Relaxed structures: Ta2Nb2MoWN6

In Ta2Nb2MoWN6, every Mo atom was replaced by Ti, Cr or Zr. Each began in the structure of Ta2Nb2MoWN6, and the atoms and the lattice relaxed within its symmetry.

Ta2Nb2MoWN6 (P-6), relaxed in PBE (Quantum ESPRESSO):
{"group": "P-6", "cell": {"a": 5.199, "c": 5.816}, "sites": [["Mo", "1f", "2/3", "1/3", 0.5], ["N", "6l", 0.3925, 0.0041, 0.2488], ["Nb", "1c", "1/3", "2/3", 0], ["Nb", "1d", "1/3", "2/3", 0.5], ["Ta", "2g", 0, 0, 0.2503], ["W", "1e", "2/3", "1/3", 0]]}

Ta2Nb2ZrWN6 (P-6), held on the lattice of Ta2Nb2MoWN6, relaxed in PBE (Quantum ESPRESSO):
{"group": "P-6", "cell": {"a": 5.199, "c": 5.816}, "sites": [["N", "6l", 0.0009, 0.3905, 0.2418], ["Nb", "1c", "1/3", "2/3", 0], ["Nb", "1d", "1/3", "2/3", 0.5], ["Ta", "2g", 0, 0, 0.2511], ["W", "1e", "2/3", "1/3", 0], ["Zr", "1f", "2/3", "1/3", 0.5]]}
